Relaxed structures from a DFT study of interstitial Zn in WS2 (P63/mmc)

They can include metastable forms and reference structures, such as a clean host or a free molecule. Learned potentials proposed many of the starting structures, and made any amorphous part.

A periodic cell (S36W18Zn, charge +2), relaxed in r2SCAN+rVV10:
55
Lattice="9.5115 0 0 4.7557 8.2372 0 0 0 12.4942" pbc="T T T"
Zn 14.252 8.226 0.002
S 1.568 0.914 1.644
S 4.759 0.921 1.608
S 7.945 0.922 1.642
S 3.171 3.669 1.608
S 6.347 3.669 1.607
S 9.515 3.666 1.621
S 4.762 6.422 1.643
S 7.927 6.414 1.62
S 11.101 6.414 1.619
W 3.179 1.837 3.164
W 6.323 1.836 3.168
W 9.507 1.844 3.203
W 4.75 4.56 3.168
W 7.921 4.576 3.175
W 11.098 4.576 3.174
W 6.347 7.316 3.202
W 9.509 7.327 3.172
W 12.67 7.318 3.197
S 1.602 0.928 4.741
S 4.757 0.929 4.731
S 7.913 0.927 4.741
S 3.179 3.66 4.731
S 6.339 3.663 4.732
S 9.515 3.68 4.742
S 4.756 6.394 4.741
S 7.94 6.407 4.74
S 11.091 6.409 4.739
S 3.177 1.83 7.749
S 6.327 1.831 7.747
S 9.511 1.842 7.747
S 4.752 4.559 7.746
S 6.353 7.31 7.747
S 12.666 7.308 7.748
S 7.93 4.575 7.755
S 11.087 4.575 7.756
S 9.509 7.309 7.756
W 1.597 0.919 9.29
W 4.759 0.911 9.315
W 7.919 0.922 9.286
W 3.17 3.662 9.314
W 6.347 3.662 9.312
W 9.517 3.675 9.32
W 4.761 6.394 9.286
W 7.943 6.402 9.32
W 11.086 6.399 9.322
S 9.507 1.812 10.845
S 6.325 7.32 10.846
S 12.695 7.325 10.841
S 3.166 1.824 10.867
S 6.34 1.825 10.867
S 4.753 4.57 10.866
S 7.92 4.568 10.881
S 11.095 4.568 10.879
S 9.508 7.317 10.879

A periodic cell (S36W18Zn), relaxed in r2SCAN+rVV10:
55
Lattice="9.5115 0 0 4.7557 8.2372 0 0 0 12.4942" pbc="T T T"
Zn 14.257 8.23 0
S 4.761 0.93 1.644
S 3.186 3.665 1.647
S 6.329 3.661 1.648
S 9.512 3.667 1.636
S 7.926 6.41 1.638
S 11.096 6.41 1.641
S 1.605 0.93 1.659
S 7.919 0.922 1.657
S 4.754 6.407 1.651
W 3.19 1.843 3.228
W 6.328 1.839 3.23
W 9.512 1.836 3.209
W 4.756 4.572 3.235
W 7.917 4.572 3.197
W 11.098 4.568 3.197
W 6.343 7.325 3.21
W 9.503 7.328 3.199
W 12.675 7.323 3.213
S 1.591 0.925 4.769
S 4.76 0.909 4.779
S 7.931 0.922 4.772
S 3.17 3.673 4.781
S 6.341 3.667 4.778
S 9.512 3.672 4.757
S 4.759 6.418 4.774
S 7.932 6.405 4.76
S 11.087 6.403 4.759
S 3.18 1.835 7.728
S 6.335 1.832 7.727
S 9.508 1.82 7.714
S 4.755 4.566 7.731
S 7.926 4.57 7.71
S 11.096 4.564 7.706
S 6.336 7.315 7.716
S 9.506 7.328 7.708
S 12.676 7.313 7.718
W 1.592 0.914 9.275
W 4.764 0.909 9.288
W 7.925 0.913 9.277
W 3.169 3.67 9.291
W 6.349 3.665 9.29
W 9.511 3.665 9.253
W 4.756 6.402 9.278
W 7.938 6.398 9.259
W 11.076 6.394 9.259
S 3.172 1.828 10.847
S 6.341 1.827 10.849
S 9.514 1.829 10.837
S 7.938 4.576 10.84
S 11.081 4.572 10.841
S 6.349 7.317 10.831
S 9.506 7.308 10.843
S 12.66 7.307 10.827
S 4.755 4.571 10.851

A periodic cell (S36W18Zn, charge +1, atomic moments summing to 0.8 μB), relaxed in r2SCAN+rVV10:
55
Lattice="9.5115 0 0 4.7557 8.2372 0 0 0 12.4942" pbc="T T T"
S 4.76 0.926 1.639
S 3.179 3.667 1.64
S 6.337 3.665 1.639
S 9.512 3.667 1.639
S 7.927 6.412 1.64
S 11.098 6.412 1.641
S 1.593 0.924 1.661
S 7.928 0.92 1.659
S 4.757 6.415 1.655
W 3.184 1.84 3.208
W 6.326 1.837 3.209
W 9.509 1.838 3.211
W 4.752 4.566 3.212
W 7.918 4.574 3.196
W 11.096 4.572 3.195
W 6.344 7.321 3.212
W 9.505 7.326 3.196
W 12.672 7.32 3.213
S 1.596 0.926 4.761
S 4.76 0.917 4.765
S 7.925 0.925 4.763
S 3.174 3.669 4.766
S 6.34 3.666 4.764
S 9.513 3.674 4.756
S 4.759 6.409 4.764
S 7.935 6.407 4.758
S 11.089 6.405 4.757
S 3.178 1.832 7.731
S 6.332 1.831 7.73
S 9.508 1.829 7.724
S 4.753 4.564 7.731
S 7.926 4.571 7.723
S 11.093 4.568 7.722
S 6.343 7.313 7.724
S 9.507 7.32 7.722
S 12.671 7.311 7.727
W 1.595 0.917 9.275
W 4.761 0.911 9.292
W 7.923 0.917 9.276
W 3.17 3.665 9.293
W 6.348 3.663 9.292
W 9.514 3.671 9.276
W 4.758 6.399 9.276
W 7.941 6.4 9.278
W 11.082 6.397 9.28
S 3.169 1.826 10.846
S 6.34 1.826 10.848
S 9.511 1.822 10.832
S 4.754 4.57 10.848
S 7.929 4.572 10.848
S 11.087 4.57 10.848
S 6.339 7.317 10.829
S 9.506 7.312 10.848
S 12.674 7.314 10.826
Zn 14.261 8.233 12.492

A periodic cell (S36W18Zn, charge +2), relaxed in r2SCAN+rVV10:
55
Lattice="9.5115 0 0 4.7557 8.2372 0 0 0 12.4942" pbc="T T T"
Zn 9.375 5.538 0.058
S 1.571 0.897 1.658
S 4.739 0.893 1.665
S 7.912 0.901 1.656
S 3.15 3.641 1.664
S 6.324 3.643 1.666
S 9.496 3.647 1.682
S 4.737 6.388 1.652
S 7.913 6.389 1.698
S 11.076 6.381 1.683
W 3.147 1.803 3.223
W 6.322 1.806 3.221
W 9.49 1.795 3.222
W 11.082 4.548 3.245
W 4.736 4.556 3.217
W 6.298 7.309 3.219
W 12.674 7.306 3.215
W 7.897 4.542 3.25
W 9.496 7.312 3.25
S 1.564 0.893 4.787
S 4.742 0.904 4.791
S 7.915 0.893 4.782
S 3.162 3.637 4.786
S 6.314 3.633 4.79
S 9.497 3.629 4.795
S 4.737 6.393 4.782
S 7.896 6.394 4.788
S 11.095 6.392 4.788
S 3.165 1.824 7.829
S 6.328 1.824 7.83
S 9.504 1.809 7.824
S 4.746 4.562 7.829
S 7.908 4.559 7.824
S 11.102 4.56 7.819
S 6.324 7.317 7.823
S 9.508 7.326 7.822
S 12.684 7.318 7.826
W 1.584 0.909 9.392
W 4.753 0.928 9.393
W 7.919 0.911 9.394
W 6.32 3.647 9.394
W 9.515 3.641 9.364
W 3.179 3.65 9.393
W 4.753 6.397 9.394
W 7.913 6.408 9.361
W 11.107 6.401 9.367
S 9.505 1.82 10.95
S 7.931 4.563 10.917
S 11.087 4.564 10.931
S 6.336 7.309 10.949
S 9.511 7.306 10.921
S 3.16 1.819 10.959
S 6.332 1.82 10.957
S 4.746 4.566 10.957
S 12.674 7.31 10.95

A periodic cell (S36W18Zn, charge +1, atomic moments summing to 0.8 μB), relaxed in r2SCAN+rVV10:
55
Lattice="9.5115 0 0 4.7557 8.2372 0 0 0 12.4942" pbc="T T T"
Zn 7.841 2.69 0.023
S 1.608 0.936 1.641
S 4.782 0.938 1.639
S 3.192 3.686 1.636
S 4.774 6.426 1.637
S 7.951 6.428 1.636
S 11.125 6.425 1.636
S 7.955 0.935 1.66
S 6.364 3.691 1.652
S 9.531 3.676 1.669
W 3.19 1.85 3.196
W 6.353 1.845 3.22
W 9.541 1.842 3.226
W 4.761 4.601 3.211
W 7.948 4.6 3.216
W 11.128 4.6 3.207
W 6.359 7.336 3.195
W 9.536 7.335 3.194
W 12.701 7.323 3.216
S 1.621 0.927 4.764
S 4.771 0.929 4.762
S 7.949 0.928 4.772
S 3.195 3.678 4.766
S 6.359 3.687 4.767
S 9.541 3.687 4.771
S 4.778 6.424 4.767
S 7.951 6.434 4.758
S 11.119 6.426 4.768
S 3.187 1.833 7.772
S 6.354 1.826 7.774
S 9.538 1.827 7.771
S 4.769 4.582 7.779
S 7.948 4.581 7.77
S 11.128 4.583 7.782
S 6.36 7.321 7.774
S 9.53 7.318 7.772
S 12.703 7.313 7.78
W 1.621 0.911 9.329
W 4.759 0.907 9.329
W 7.955 0.909 9.322
W 3.198 3.66 9.345
W 6.36 3.673 9.322
W 9.544 3.668 9.325
W 4.782 6.411 9.346
W 7.949 6.421 9.326
W 11.119 6.415 9.346
S 3.188 1.825 10.904
S 6.355 1.827 10.868
S 9.543 1.833 10.882
S 4.779 4.575 10.904
S 7.955 4.583 10.885
S 11.12 4.577 10.903
S 6.365 7.322 10.904
S 9.525 7.321 10.903
S 12.703 7.323 10.905

A periodic cell (S76W38Zn, charge +2), relaxed in r2SCAN+rVV10:
115
Lattice="-11.0967 -8.2372 0 -12.6819 5.4914 0 -6.341 0 -12.4942" pbc="T T T"
Zn -6.353 -0.006 -12.493
S -15.856 -7.32 -10.874
S -23.786 -4.568 -10.916
S -20.613 -4.567 -10.913
S -17.435 -4.578 -10.903
S -14.258 -4.565 -10.912
S -25.355 -1.823 -10.913
S -22.192 -1.827 -10.919
S -19.021 -1.835 -10.916
S -15.849 -1.833 -10.915
S -12.676 -1.82 -10.915
S -9.505 -1.821 -10.902
S -23.77 0.925 -10.916
S -20.609 0.911 -10.913
S -17.435 0.908 -10.913
S -14.275 0.921 -10.915
S -11.107 0.923 -10.912
S -7.922 0.917 -10.872
S -19.023 3.669 -10.872
S -15.858 3.667 -10.904
W -22.197 -3.654 -9.356
W -12.675 -3.651 -9.355
W -23.772 -0.909 -9.356
W -20.608 -0.917 -9.356
W -17.436 -0.92 -9.355
W -14.267 -0.911 -9.356
W -12.69 1.837 -9.355
W -17.437 -6.39 -9.314
W -14.245 -6.39 -9.345
W -25.366 -3.653 -9.35
W -19.024 -3.662 -9.35
W -15.848 -3.66 -9.349
W -11.096 -0.906 -9.349
W -7.937 -0.918 -9.312
W -22.187 1.835 -9.349
W -19.022 1.809 -9.344
W -15.858 1.833 -9.349
W -9.533 1.847 -9.345
W -17.426 4.573 -9.314
S -15.834 -7.308 -7.772
S -20.617 -4.567 -7.788
S -17.435 -4.558 -7.775
S -14.253 -4.565 -7.788
S -11.092 -4.571 -7.794
S -25.352 -1.819 -7.788
S -22.192 -1.826 -7.794
S -19.023 -1.829 -7.793
S -15.847 -1.827 -7.793
S -12.682 -1.822 -7.793
S -9.524 -1.832 -7.775
S -20.606 0.908 -7.788
S -17.438 0.905 -7.787
S -14.27 0.917 -7.794
S -11.108 0.928 -7.787
S -7.943 0.93 -7.772
S -19.022 3.645 -7.771
S -15.84 3.657 -7.776
S -12.683 3.668 -7.793
S -17.436 -6.413 -4.7
S -14.279 -6.402 -4.718
S -11.096 -6.39 -4.722
S -22.176 -3.675 -4.721
S -19.011 -3.673 -4.705
S -15.849 -3.662 -4.7
S -12.681 -3.651 -4.706
S -9.513 -3.653 -4.705
S -20.595 -0.913 -4.718
S -17.437 -0.924 -4.7
S -14.271 -0.918 -4.7
S -11.096 -0.916 -4.7
S -7.927 -0.919 -4.699
S -4.767 -0.926 -4.706
S -19.027 1.825 -4.7
S -15.866 1.82 -4.706
S -12.683 1.812 -4.718
S -9.502 1.822 -4.704
S -14.285 4.562 -4.721
W -12.692 -7.318 -3.18
W -22.182 -1.827 -3.18
W -12.681 3.644 -3.18
W -20.586 -4.591 -3.148
W -17.429 -4.582 -3.138
W -14.261 -4.578 -3.144
W -11.097 -4.555 -3.149
W -7.931 -4.58 -3.144
W -19.023 -1.839 -3.144
W -15.852 -1.834 -3.137
W -12.683 -1.826 -3.138
W -9.51 -1.828 -3.137
W -6.346 -1.836 -3.137
W -17.444 0.905 -3.138
W -14.271 0.915 -3.145
W -11.095 0.916 -3.143
W -7.922 0.908 -3.137
W -4.752 0.908 -3.144
W -15.875 3.644 -3.149
S -14.26 -6.413 -1.59
S -11.095 -6.415 -1.62
S -22.198 -3.661 -1.62
S -19.012 -3.669 -1.581
S -15.844 -3.666 -1.578
S -12.684 -3.654 -1.58
S -9.51 -3.657 -1.58
S -6.348 -3.67 -1.577
S -20.613 -0.924 -1.59
S -17.442 -0.925 -1.578
S -14.27 -0.912 -1.578
S -11.098 -0.91 -1.577
S -7.926 -0.919 -1.574
S -4.764 -0.922 -1.581
S -15.861 1.819 -1.582
S -12.684 1.833 -1.59
S -9.505 1.822 -1.58
S -6.333 1.823 -1.577
S -14.264 4.574 -1.622

A periodic cell (S76W38Zn), relaxed in r2SCAN+rVV10:
115
Lattice="-11.0967 -8.2372 0 -12.6819 5.4914 0 -6.341 0 -12.4942" pbc="T T T"
S -15.847 -7.314 -10.865
S -23.783 -4.564 -10.903
S -20.611 -4.577 -10.894
S -17.436 -4.579 -10.889
S -14.259 -4.576 -10.897
S -25.366 -1.815 -10.894
S -22.191 -1.823 -10.91
S -19.02 -1.835 -10.901
S -15.848 -1.834 -10.907
S -12.673 -1.821 -10.908
S -9.502 -1.819 -10.89
S -23.768 0.925 -10.902
S -20.597 0.919 -10.894
S -17.444 0.918 -10.895
S -14.273 0.926 -10.907
S -11.092 0.931 -10.896
S -7.929 0.925 -10.86
S -19.022 3.662 -10.862
S -15.858 3.671 -10.89
W -14.265 -0.909 -9.35
W -17.437 -6.398 -9.306
W -14.247 -6.388 -9.303
W -19.025 -3.662 -9.334
W -15.843 -3.66 -9.338
W -12.675 -3.651 -9.343
W -25.365 -3.648 -9.336
W -22.195 -3.65 -9.342
W -23.771 -0.908 -9.342
W -20.608 -0.917 -9.342
W -17.432 -0.916 -9.343
W -11.094 -0.902 -9.339
W -7.928 -0.911 -9.304
W -22.184 1.835 -9.336
W -19.02 1.815 -9.303
W -15.857 1.832 -9.338
W -12.686 1.838 -9.344
W -9.527 1.846 -9.303
W -17.435 4.579 -9.306
S -20.618 -4.556 -7.764
S -17.433 -4.556 -7.765
S -14.251 -4.554 -7.766
S -11.091 -4.568 -7.782
S -25.344 -1.821 -7.767
S -22.191 -1.825 -7.781
S -19.018 -1.828 -7.783
S -15.843 -1.825 -7.786
S -12.681 -1.819 -7.786
S -9.524 -1.829 -7.766
S -20.613 0.904 -7.767
S -17.427 0.901 -7.768
S -14.267 0.918 -7.786
S -11.115 0.923 -7.767
S -15.838 3.658 -7.766
S -12.684 3.668 -7.785
S -15.841 -7.311 -7.748
S -7.934 0.927 -7.745
S -19.022 3.656 -7.745
S -17.436 -6.413 -4.71
S -14.281 -6.403 -4.729
S -11.097 -6.401 -4.749
S -22.186 -3.673 -4.749
S -19.005 -3.669 -4.727
S -15.852 -3.664 -4.708
S -12.693 -3.647 -4.727
S -9.507 -3.649 -4.727
S -20.596 -0.916 -4.728
S -17.439 -0.927 -4.708
S -14.276 -0.921 -4.709
S -11.102 -0.917 -4.711
S -7.929 -0.921 -4.714
S -4.776 -0.924 -4.728
S -19.029 1.822 -4.712
S -15.868 1.808 -4.729
S -12.687 1.81 -4.729
S -9.502 1.811 -4.73
S -14.279 4.565 -4.747
W -12.685 -7.324 -3.189
W -20.593 -4.591 -3.191
W -14.263 -4.578 -3.156
W -11.1 -4.561 -3.191
W -7.935 -4.581 -3.158
W -22.192 -1.835 -3.19
W -19.026 -1.844 -3.156
W -12.687 -1.829 -3.151
W -9.511 -1.829 -3.152
W -6.349 -1.838 -3.153
W -17.444 0.905 -3.152
W -14.277 0.914 -3.157
W -11.095 0.917 -3.16
W -7.924 0.905 -3.152
W -4.755 0.903 -3.158
W -15.873 3.642 -3.192
W -12.683 3.653 -3.189
W -17.434 -4.583 -3.15
W -15.855 -1.837 -3.144
S -14.261 -6.417 -1.605
S -11.098 -6.408 -1.632
S -22.191 -3.67 -1.634
S -19.028 -3.676 -1.598
S -15.847 -3.671 -1.587
S -12.676 -3.664 -1.599
S -9.523 -3.665 -1.6
S -6.352 -3.671 -1.593
S -20.618 -0.926 -1.604
S -17.446 -0.925 -1.587
S -14.271 -0.912 -1.587
S -11.099 -0.911 -1.593
S -7.929 -0.922 -1.584
S -4.754 -0.93 -1.601
S -15.861 1.831 -1.598
S -12.684 1.834 -1.606
S -9.509 1.832 -1.6
S -6.336 1.819 -1.592
S -14.274 4.567 -1.631
Zn -0.006 -0.003 0

A periodic cell (S76W38Zn, charge +1, atomic moments summing to 0.8 μB), relaxed in r2SCAN+rVV10:
115
Lattice="-11.0967 -8.2372 0 -12.6819 5.4914 0 -6.341 0 -12.4942" pbc="T T T"
S -15.848 -7.315 -10.873
S -23.784 -4.567 -10.917
S -20.611 -4.573 -10.91
S -17.436 -4.579 -10.903
S -14.26 -4.572 -10.912
S -25.361 -1.821 -10.91
S -22.192 -1.826 -10.922
S -19.021 -1.834 -10.916
S -15.849 -1.834 -10.919
S -12.675 -1.821 -10.92
S -9.503 -1.821 -10.903
S -23.77 0.924 -10.917
S -20.603 0.916 -10.91
S -17.44 0.915 -10.911
S -14.273 0.923 -10.919
S -11.098 0.926 -10.911
S -7.929 0.922 -10.871
S -19.023 3.661 -10.871
S -15.859 3.669 -10.903
W -25.365 -3.652 -9.35
W -22.196 -3.653 -9.356
W -15.846 -3.66 -9.351
W -12.676 -3.652 -9.357
W -23.772 -0.909 -9.357
W -20.608 -0.917 -9.357
W -17.434 -0.918 -9.357
W -14.266 -0.911 -9.362
W -11.096 -0.905 -9.351
W -22.187 1.834 -9.35
W -15.856 1.832 -9.351
W -12.688 1.837 -9.357
W -17.437 -6.394 -9.316
W -14.246 -6.39 -9.33
W -19.024 -3.661 -9.349
W -7.933 -0.915 -9.315
W -19.021 1.811 -9.329
W -9.531 1.846 -9.33
W -17.43 4.575 -9.316
S -15.837 -7.31 -7.767
S -20.616 -4.56 -7.783
S -17.434 -4.556 -7.778
S -14.254 -4.559 -7.785
S -11.093 -4.57 -7.796
S -25.347 -1.822 -7.785
S -22.192 -1.826 -7.796
S -19.02 -1.828 -7.796
S -15.846 -1.826 -7.798
S -12.682 -1.821 -7.798
S -9.524 -1.832 -7.778
S -20.611 0.905 -7.784
S -17.43 0.903 -7.785
S -14.268 0.916 -7.798
S -11.112 0.923 -7.785
S -7.938 0.928 -7.766
S -19.022 3.65 -7.766
S -15.838 3.657 -7.778
S -12.682 3.667 -7.796
S -17.437 -6.412 -4.698
S -14.281 -6.402 -4.716
S -11.097 -6.396 -4.729
S -22.181 -3.674 -4.728
S -19.007 -3.669 -4.709
S -15.851 -3.662 -4.696
S -9.508 -3.651 -4.71
S -12.689 -3.649 -4.71
S -20.595 -0.914 -4.716
S -17.437 -0.924 -4.696
S -14.273 -0.92 -4.697
S -11.099 -0.918 -4.698
S -7.928 -0.92 -4.699
S -4.772 -0.923 -4.71
S -19.026 1.824 -4.698
S -15.866 1.813 -4.71
S -12.685 1.811 -4.716
S -9.503 1.815 -4.711
S -14.282 4.564 -4.727
W -12.689 -7.321 -3.178
W -20.589 -4.592 -3.164
W -11.098 -4.557 -3.165
W -22.186 -1.831 -3.179
W -15.874 3.644 -3.165
W -12.682 3.648 -3.178
W -17.432 -4.582 -3.137
W -14.263 -4.578 -3.143
W -7.932 -4.58 -3.144
W -19.024 -1.84 -3.143
W -15.853 -1.835 -3.133
W -12.685 -1.828 -3.137
W -9.511 -1.829 -3.137
W -6.347 -1.837 -3.138
W -17.443 0.906 -3.137
W -14.273 0.914 -3.143
W -11.095 0.915 -3.145
W -7.923 0.907 -3.138
W -4.754 0.907 -3.144
S -14.261 -6.415 -1.591
S -11.097 -6.407 -1.623
S -22.191 -3.667 -1.623
S -19.021 -3.672 -1.583
S -15.846 -3.669 -1.575
S -12.68 -3.66 -1.583
S -9.516 -3.662 -1.584
S -6.349 -3.67 -1.578
S -20.616 -0.925 -1.591
S -17.444 -0.924 -1.575
S -14.27 -0.912 -1.575
S -11.098 -0.911 -1.578
S -7.928 -0.92 -1.573
S -4.758 -0.925 -1.584
S -15.86 1.826 -1.583
S -12.684 1.834 -1.592
S -9.508 1.827 -1.584
S -6.335 1.821 -1.578
S -14.272 4.569 -1.622
Zn -0.004 -0.002 0

A periodic cell (S76W38Zn, charge +2), relaxed in r2SCAN+rVV10:
115
Lattice="-11.0967 -8.2372 0 -12.6819 5.4914 0 -6.341 0 -12.4942" pbc="T T T"
S -15.851 -7.321 -10.925
S -23.785 -4.582 -10.933
S -20.613 -4.592 -10.929
S -17.441 -4.59 -10.929
S -14.266 -4.575 -10.929
S -25.362 -1.83 -10.93
S -22.2 -1.844 -10.927
S -19.028 -1.847 -10.927
S -15.867 -1.834 -10.929
S -12.699 -1.832 -10.925
S -9.516 -1.837 -10.875
S -23.776 0.916 -10.915
S -20.612 0.917 -10.885
S -17.452 0.913 -10.916
S -14.282 0.913 -10.93
S -11.11 0.915 -10.926
S -7.931 0.901 -10.914
S -19.032 3.652 -10.882
S -15.852 3.659 -10.927
W -17.44 -6.416 -9.362
W -14.267 -6.407 -9.37
W -25.365 -3.665 -9.371
W -22.201 -3.672 -9.371
W -19.028 -3.675 -9.369
W -15.859 -3.667 -9.371
W -12.687 -3.661 -9.362
W -23.779 -0.921 -9.363
W -20.614 -0.946 -9.358
W -17.45 -0.924 -9.363
W -14.283 -0.919 -9.369
W -11.129 -0.907 -9.355
W -15.862 1.828 -9.363
W -12.693 1.828 -9.37
W -9.52 1.819 -9.362
W -17.422 4.583 -9.356
W -7.931 -0.907 -9.32
W -22.21 1.816 -9.321
W -19.018 1.817 -9.324
S -15.844 -7.32 -7.801
S -20.615 -4.585 -7.808
S -17.439 -4.582 -7.808
S -14.274 -4.577 -7.808
S -11.116 -4.589 -7.787
S -19.031 -1.851 -7.802
S -25.366 -1.835 -7.809
S -22.198 -1.849 -7.802
S -15.863 -1.84 -7.808
S -12.702 -1.828 -7.8
S -9.538 -1.824 -7.781
S -20.613 0.886 -7.781
S -17.431 0.9 -7.788
S -14.276 0.912 -7.807
S -11.115 0.916 -7.8
S -7.931 0.926 -7.785
S -19.009 3.666 -7.78
S -15.847 3.663 -7.802
S -12.688 3.656 -7.809
S -17.427 -6.4 -4.688
S -14.259 -6.387 -4.696
S -11.09 -6.39 -4.694
S -22.171 -3.651 -4.707
S -19.014 -3.663 -4.688
S -15.849 -3.657 -4.688
S -12.673 -3.654 -4.688
S -9.504 -3.657 -4.687
S -20.604 -0.914 -4.687
S -17.445 -0.921 -4.696
S -14.26 -0.929 -4.709
S -11.078 -0.917 -4.693
S -7.917 -0.914 -4.688
S -4.76 -0.903 -4.71
S -19.028 1.826 -4.696
S -15.864 1.822 -4.715
S -12.654 1.822 -4.715
S -9.492 1.825 -4.693
S -14.258 4.603 -4.715
W -14.257 0.905 -3.174
W -15.856 3.673 -3.175
W -12.661 3.67 -3.173
W -12.674 -7.291 -3.14
W -20.6 -4.578 -3.132
W -17.429 -4.573 -3.125
W -14.261 -4.564 -3.127
W -11.087 -4.566 -3.125
W -7.924 -4.575 -3.126
W -22.191 -1.828 -3.132
W -19.021 -1.834 -3.126
W -15.849 -1.823 -3.134
W -12.672 -1.822 -3.132
W -9.499 -1.83 -3.125
W -6.329 -1.831 -3.134
W -17.454 0.905 -3.141
W -11.069 0.908 -3.137
W -7.91 0.916 -3.126
W -4.741 0.921 -3.134
S -14.261 -6.392 -1.57
S -11.089 -6.395 -1.569
S -22.193 -3.664 -1.58
S -19.02 -3.665 -1.566
S -9.504 -3.657 -1.563
S -6.341 -3.661 -1.57
S -15.847 -3.649 -1.567
S -12.675 -3.648 -1.566
S -20.608 -0.918 -1.566
S -17.439 -0.918 -1.571
S -14.261 -0.903 -1.581
S -11.083 -0.916 -1.569
S -7.908 -0.916 -1.566
S -4.738 -0.916 -1.581
S -15.84 1.833 -1.619
S -12.681 1.838 -1.609
S -9.494 1.83 -1.569
S -6.324 1.831 -1.566
S -14.256 4.576 -1.617
Zn -14.318 2.773 -0.001

A periodic cell (S36W18Zn, charge +2), relaxed in r2SCAN+rVV10:
55
Lattice="9.5115 0 0 4.7557 8.2372 0 0 0 12.4942" pbc="T T T"
S 1.641 0.911 1.499
S 4.777 0.909 1.5
S 7.962 0.912 1.507
S 3.21 3.662 1.52
S 6.374 3.677 1.498
S 9.556 3.677 1.499
S 4.806 6.393 1.498
S 7.963 6.405 1.52
S 11.121 6.393 1.499
W 6.334 1.85 3.04
W 9.583 1.847 3.037
W 12.716 7.267 3.04
W 3.205 1.823 3.076
W 4.794 4.574 3.076
W 7.96 4.566 3.071
W 11.129 4.573 3.076
W 6.371 7.319 3.071
W 9.547 7.318 3.072
S 7.961 0.911 4.475
S 1.622 0.917 4.628
S 4.794 0.916 4.63
S 3.211 3.661 4.638
S 6.378 3.661 4.633
S 9.552 3.657 4.629
S 4.795 6.404 4.633
S 7.963 6.405 4.632
S 11.136 6.404 4.631
Zn 8.026 0.95 6.634
S 3.213 1.813 7.905
S 6.309 1.861 7.909
S 9.635 1.864 7.929
S 4.799 4.566 7.899
S 7.967 4.572 7.893
S 11.135 4.568 7.904
S 12.723 7.229 7.908
S 6.39 7.305 7.894
S 9.543 7.304 7.896
W 1.652 0.886 9.473
W 4.788 0.889 9.468
W 7.972 0.907 9.474
W 3.217 3.654 9.46
W 6.393 3.674 9.467
W 9.551 3.681 9.473
W 4.823 6.394 9.466
W 7.969 6.396 9.456
W 11.12 6.396 9.467
S 3.218 1.819 11.029
S 6.384 1.818 11.014
S 9.553 1.818 11.018
S 4.798 4.565 11.026
S 7.965 4.571 11.035
S 11.141 4.567 11.029
S 6.389 7.302 11.036
S 9.544 7.304 11.032
S 12.723 7.311 11.013

A periodic cell (S76W38Zn, charge +2), relaxed in r2SCAN+rVV10:
115
Lattice="-11.0967 -8.2372 0 -12.6819 5.4914 0 -6.341 0 -12.4942" pbc="T T T"
S -15.865 -7.319 -10.956
S -23.799 -4.601 -10.99
S -20.592 -4.601 -10.991
S -17.434 -4.579 -10.958
S -14.279 -4.568 -10.958
S -25.399 -1.831 -10.991
S -22.197 -1.83 -10.991
S -18.994 -1.831 -10.991
S -15.847 -1.827 -10.955
S -12.689 -1.821 -10.955
S -9.514 -1.82 -10.957
S -23.795 0.947 -10.991
S -20.598 0.946 -10.991
S -17.432 0.923 -10.958
S -14.273 0.911 -10.954
S -11.1 0.907 -10.958
S -7.925 0.909 -10.955
S -19.021 3.671 -10.955
S -15.863 3.66 -10.958
W -22.195 -3.713 -9.457
W -23.827 -0.885 -9.457
W -20.565 -0.886 -9.458
W -17.443 -6.404 -9.39
W -14.278 -6.402 -9.4
W -25.364 -3.657 -9.416
W -19.027 -3.657 -9.416
W -15.857 -3.655 -9.391
W -12.688 -3.651 -9.4
W -17.432 -0.911 -9.4
W -14.269 -0.912 -9.386
W -11.1 -0.915 -9.39
W -7.925 -0.915 -9.389
W -22.195 1.832 -9.416
W -19.02 1.84 -9.4
W -15.851 1.834 -9.391
W -12.687 1.827 -9.399
W -9.51 1.825 -9.4
W -17.438 4.583 -9.39
S -22.198 -1.829 -8.027
S -20.615 -4.574 -7.86
S -11.101 -4.578 -7.86
S -25.365 -1.824 -7.86
S -19.029 -1.825 -7.859
S -20.609 0.913 -7.86
S -12.681 3.664 -7.859
S -15.857 -7.315 -7.829
S -17.451 -4.568 -7.836
S -14.272 -4.572 -7.833
S -15.857 -1.826 -7.827
S -12.685 -1.83 -7.826
S -9.513 -1.84 -7.835
S -17.439 0.92 -7.833
S -14.268 0.919 -7.827
S -11.099 0.915 -7.832
S -7.932 0.914 -7.828
S -19.021 3.663 -7.828
S -15.845 3.67 -7.836
Zn -22.16 -1.815 -5.872
S -17.43 -6.415 -4.657
S -14.274 -6.417 -4.651
S -15.837 -3.671 -4.654
S -12.677 -3.65 -4.65
S -14.263 -0.92 -4.655
S -11.093 -0.908 -4.655
S -7.92 -0.915 -4.656
S -4.757 -0.921 -4.657
S -15.859 1.819 -4.654
S -12.692 1.818 -4.651
S -9.497 1.819 -4.651
S -14.28 4.561 -4.653
S -11.172 -6.364 -4.628
S -22.189 -3.758 -4.629
S -19.001 -3.675 -4.649
S -9.507 -3.645 -4.65
S -20.516 -0.869 -4.622
S -17.418 -0.928 -4.648
S -19.018 1.84 -4.649
W -12.702 -7.35 -3.079
W -20.574 -4.591 -3.078
W -17.425 -4.588 -3.091
W -14.256 -4.585 -3.091
W -11.086 -4.549 -3.077
W -7.931 -4.545 -3.075
W -18.992 -1.86 -3.075
W -22.19 -1.836 -3.066
W -15.84 -1.84 -3.089
W -12.678 -1.827 -3.09
W -9.508 -1.825 -3.091
W -6.338 -1.83 -3.09
W -17.44 0.906 -3.089
W -14.271 0.906 -3.09
W -11.095 0.917 -3.091
W -7.918 0.908 -3.091
W -4.756 0.907 -3.091
W -12.711 3.647 -3.079
W -15.858 3.652 -3.092
S -14.269 -6.415 -1.523
S -11.096 -6.409 -1.53
S -22.19 -3.669 -1.53
S -19.002 -3.677 -1.51
S -15.839 -3.672 -1.528
S -12.677 -3.655 -1.523
S -6.336 -3.655 -1.52
S -9.508 -3.644 -1.508
S -20.599 -0.916 -1.529
S -17.422 -0.924 -1.521
S -14.261 -0.919 -1.525
S -11.091 -0.909 -1.528
S -7.921 -0.915 -1.525
S -4.754 -0.92 -1.525
S -15.856 1.823 -1.529
S -12.685 1.822 -1.524
S -9.502 1.821 -1.522
S -6.333 1.822 -1.526
S -14.279 4.562 -1.511
